Relaxed structures: AlPS4

One point defect at a time was put into AlPS4: Al-on-P antisite; S vacancy. The perfect cell has 30 atoms. Its lattice was held, and the atoms relaxed.

A neutral Al-on-P antisite in AlPS4 (I-4), 30-atom cell, spin-polarized, relaxed in r2SCAN (VASP):
{"group": "I-4", "cell": {"a": 12.5, "c": 8.709}, "sites": [["Al", "2a", 0, 0, 0], ["Al", "2c", 0, 0.5, 0.25], ["Al", "8g", 0.0926, 0.2966, 0.5144], ["P", "8g", 0.1059, 0.8071, 0.7502], ["S", "8g", 0.0288, 0.148, 0.6322], ["S", "8g", 0.0513, 0.6235, 0.4166], ["S", "8g", 0.062, 0.6711, 0.8642], ["S", "8g", 0.0623, 0.1483, 0.1216], ["S", "8g", 0.233, 0.2402, 0.3717]]}

A neutral Al-on-P antisite in AlPS4 (I-4), 30-atom cell, spin-polarized, relaxed in PBEsol (VASP):
{"group": "I-4", "cell": {"a": 12.361, "c": 8.608}, "sites": [["Al", "2b", 0, 0, 0.5], ["Al", "2d", 0, 0.5, 0.75], ["Al", "8g", 0.0895, 0.7027, 0.0115], ["P", "8g", 0.1066, 0.1935, 0.2515], ["S", "8g", 0.0291, 0.8552, 0.1319], ["S", "8g", 0.0583, 0.331, 0.3661], ["S", "8g", 0.0588, 0.3739, 0.9143], ["S", "8g", 0.0614, 0.8476, 0.6194], ["S", "8g", 0.2356, 0.7567, 0.8704]]}

A neutral Al-on-P antisite in AlPS4 (I-4), 30-atom cell, spin-polarized, relaxed in LDA (CP2K):
{"group": "I-4", "cell": {"a": 11.978, "c": 8.688}, "sites": [["Al", "2b", 0, 0, 0.5], ["Al", "2d", 0, 0.5, 0.75], ["Al", "8g", 0.0891, 0.7025, 0.0056], ["P", "8g", 0.1058, 0.1953, 0.2529], ["S", "8g", 0.0316, 0.8571, 0.1324], ["S", "8g", 0.0536, 0.3343, 0.3698], ["S", "8g", 0.0607, 0.8442, 0.6193], ["S", "8g", 0.0637, 0.3672, 0.9031], ["S", "8g", 0.2406, 0.7542, 0.8673]]}

A neutral S vacancy in AlPS4 (I-4), 30-atom cell, relaxed in r2SCAN (VASP):
29
Lattice="0 0 8.7094 -8.3852 2.7951 4.3547 -2.7951 -8.3852 4.3547" pbc="T T T"
Al -2.832 -2.813 4.307
S -1.61 -1.244 5.401
S -4.122 1.166 5.424
S -4.032 -4.334 5.497
S -7.095 -1.165 5.469
P -2.799 0.011 6.501
P -8.362 0.054 6.525
P -2.82 -5.6 6.576
P -7.99 -5.67 6.828
S -4.123 -6.83 7.574
S -9.628 -1.195 7.557
S -4.015 -1.198 7.627
S -7.156 1.28 7.647
S -1.601 -4.437 7.751
Al -5.898 -5.682 8.45
Al -5.6 0.026 8.73
S -4.699 -4.045 9.481
S -9.967 -4.004 9.828
S -6.931 -1.482 9.805
S -1.189 -1.525 9.765
P -5.731 -2.822 10.773
S -4.376 -1.669 11.8
S -4.296 -7.147 11.861
S -6.881 -4.046 11.937
S -6.668 1.562 12.1
Al -8.315 -2.791 13.17
S -7.047 -6.905 14.183
S -9.227 -4.26 14.623
Al -11.121 -5.573 17.36

A neutral S vacancy in AlPS4 (I-4), 30-atom cell, relaxed in PBEsol (VASP):
29
Lattice="0 0 8.6076 -8.2918 2.7639 4.3038 -2.7639 -8.2918 4.3038" pbc="T T T"
Al -2.803 -2.774 4.261
S -1.54 -1.218 5.331
S -4.128 1.136 5.347
S -4.037 -4.297 5.424
S -6.965 -1.14 5.402
P -2.766 0.016 6.425
P -8.272 0.056 6.449
P -2.787 -5.536 6.501
P -7.893 -5.603 6.746
S -4.059 -6.804 7.5
S -9.517 -1.228 7.475
S -3.957 -1.237 7.546
S -7.085 1.313 7.567
S -1.591 -4.328 7.664
Al -5.831 -5.62 8.341
Al -5.54 0.018 8.627
S -4.602 -3.993 9.361
S -1.223 -1.516 9.635
S -9.806 -3.952 9.709
S -6.911 -1.47 9.685
P -5.675 -2.79 10.648
S -4.257 -7.013 11.734
S -4.343 -1.596 11.672
S -6.801 -4.049 11.811
S -6.577 1.498 11.969
Al -8.226 -2.749 13.018
S -6.92 -6.821 13.997
S -9.174 -4.216 14.46
Al -10.994 -5.507 17.15

A neutral S vacancy in AlPS4 (I-4), 30-atom cell, relaxed in LDA (CP2K):
29
Lattice="0 0 8.6878 -8.0348 2.6783 4.3439 -2.6783 -8.0348 4.3439" pbc="T T T"
Al -2.722 -2.676 4.317
S -1.434 -1.171 5.391
S -4.043 1.113 5.379
S -3.964 -4.17 5.478
S -6.705 -1.114 5.468
P -2.679 0.035 6.482
P -8.026 0.053 6.515
P -2.686 -5.366 6.555
P -7.65 -5.43 6.783
S -3.905 -6.641 7.593
S -9.24 -1.236 7.554
S -3.832 -1.237 7.607
S -6.87 1.324 7.636
S -1.523 -4.133 7.709
Al -5.636 -5.423 8.418
Al -5.374 0.016 8.706
S -4.383 -3.867 9.489
S -1.249 -1.475 9.728
S -9.45 -3.843 9.789
S -6.747 -1.434 9.771
P -5.496 -2.702 10.764
S -4.127 -6.727 11.85
S -4.223 -1.482 11.817
S -6.586 -3.979 11.927
S -6.39 1.397 12.06
Al -7.969 -2.668 13.131
S -6.652 -6.619 14.121
S -8.959 -4.101 14.546
Al -10.669 -5.34 17.309
